Relaxed structures: CsO3Cl

The amount of Se in CsO3Cl was varied, by putting it in place of one Cl atom in cells of 40 and 20 atoms. In each cell the atoms and the lattice relaxed.

CsO3Cl (P21/m), relaxed in r2SCAN (VASP):
{"group": "P2_1/m", "cell": {"a": 5.193, "b": 6.016, "c": 7.326, "beta": 106.97}, "sites": [["Cl", "2e", 0.0485, 0.75, 0.1606], ["Cs", "2e", 0.3472, 0.75, 0.7139], ["O", "2e", 0.2482, 0.25, 0.8712], ["O", "4f", 0.1569, 0.5509, 0.2788]]}

Se substituting for Cl in CsO3Cl (P21/m), 12.5% Se, spin-polarized, relaxed in r2SCAN (VASP):
40
Lattice="-2.8566 6.0472 7.1199 -2.8566 -6.0472 7.1199 10.3963 0 -0.3868" pbc="T T T"
Cs 7.666 -1.544 1.746
O 5.069 0.314 1.769
Cs 2.512 -1.535 1.895
O -0.173 0.146 2.04
O 7.674 -0.353 4.776
Cs 5.051 1.512 4.805
O 7.674 3.376 4.776
O 2.49 -2.688 4.944
O 7.67 -2.749 4.871
O 2.479 -0.291 4.928
O 2.479 3.315 4.928
Cs -0.184 1.512 5
Cl 7.368 -1.516 5.654
Cl 7.368 4.54 5.654
Cl 2.206 -1.485 5.776
Cl 2.206 4.508 5.776
O 5.897 -1.507 5.887
O 5.897 4.531 5.887
O 0.744 -1.49 6.055
O 0.744 4.514 6.055
O 3.952 -4.535 7.765
O 3.927 1.512 7.756
O -1.013 -4.535 7.93
Cl 2.488 -4.535 8.048
O -1.253 1.512 7.953
Cl 2.464 1.512 8.034
Cl -2.721 1.512 8.215
Se -2.639 -4.535 8.291
O 2.213 -3.337 8.889
Cs 4.809 -1.48 8.866
O 2.185 0.315 8.876
O 2.185 2.708 8.876
Cs -0.345 -1.489 9.015
O -3.009 0.314 9.05
O -3.009 2.71 9.05
O -3.03 -3.169 9.16
Cs 2.149 1.512 11.915
O 4.814 -0.274 11.991
O -0.366 -0.336 12.064
Cs -2.975 1.512 12.097

Se substituting for Cl in CsO3Cl (P21/m), 12.5% Se, spin-polarized, relaxed in PBEsol (VASP):
40
Lattice="-2.7124 6.0039 7.1729 -2.7124 -6.0039 7.1729 10.3602 0 -0.1936" pbc="T T T"
Cs 2.555 -1.517 1.949
Cs 7.698 -1.537 1.931
O 5.122 0.296 1.985
O -0.115 0.126 2.132
O 2.542 -0.271 4.947
O 7.712 -0.338 4.932
O 2.542 3.273 4.947
O 7.712 3.34 4.932
O 2.549 -2.681 4.973
O 7.714 -2.749 5.03
Cs 5.114 1.501 4.991
Cs -0.108 1.501 5.056
Cl 2.3 -1.467 5.817
Cl 7.444 -1.508 5.829
Cl 2.3 4.469 5.817
Cl 7.444 4.51 5.829
O 5.977 -1.497 6.131
O 5.977 4.499 6.131
O 0.843 -1.467 6.161
O 0.843 4.469 6.161
O 4.077 1.501 7.943
O -0.849 -4.503 7.98
O 4.112 -4.503 7.955
O -1.08 1.501 8.015
Cl 2.652 -4.503 8.301
Cl -2.542 1.501 8.348
Cl 2.62 1.501 8.29
Se -2.469 -4.503 8.413
Cs -0.157 -1.485 9.122
Cs 4.986 -1.465 9.104
O 2.376 0.298 9.149
O 2.376 2.704 9.149
O 2.41 -3.298 9.158
O -2.793 0.296 9.201
O -2.793 2.706 9.201
O -2.827 -3.128 9.305
O -0.164 -0.321 12.146
O 5.001 -0.253 12.202
Cs -2.748 1.501 12.219
Cs 2.357 1.501 12.16

Se substituting for Cl in CsO3Cl (P21/m), 25% Se, spin-polarized, relaxed in r2SCAN (VASP):
20
Lattice="-2.8918 0 7.1139 5.2282 6.0583 -0.2084 -5.2282 6.0583 0.2084" pbc="T T T"
O 1.551 7.573 0.809
O -3.321 7.573 0.999
Se 0.272 1.515 1.102
Cl 0.092 7.573 1.128
Cs 2.506 4.587 1.907
O -0.146 2.878 1.963
O -0.161 6.375 1.974
O -0.161 8.771 1.974
Cs -2.722 4.5 2.116
O -5.375 6.209 2.171
Cs -0.23 7.573 4.98
O -2.772 5.698 5.11
O 2.472 5.785 5.062
Cs -5.391 7.573 5.145
O -2.772 9.448 5.11
O -2.756 3.303 5.271
O 0.685 4.529 6.037
Cl -3.073 4.555 6.018
Cl -3.073 10.591 6.018
O -4.543 4.559 6.246

Se substituting for Cl in CsO3Cl (P21/m), 25% Se, spin-polarized, relaxed in PBEsol (VASP):
20
Lattice="-2.7642 0 7.1367 5.2127 6.0113 -0.1216 -5.2127 6.0113 0.1216" pbc="T T T"
O -3.271 7.514 0.901
O 1.582 7.514 0.851
Se 0.303 1.503 1.132
Cl 0.126 7.514 1.221
O -0.099 2.876 2.01
Cs 2.544 4.544 1.963
Cs -2.669 4.473 2.084
O -5.312 6.141 2.132
O -0.101 6.309 2.081
O -0.101 8.719 2.081
O -2.699 5.655 5.044
Cs -0.156 7.514 5.05
O -2.699 9.373 5.044
O 2.533 5.769 5.115
Cs -5.298 7.514 5.085
O -2.68 3.248 5.237
Cl -2.978 4.516 5.981
Cl -2.978 10.512 5.981
O 0.762 4.492 6.126
O -4.451 4.525 6.248
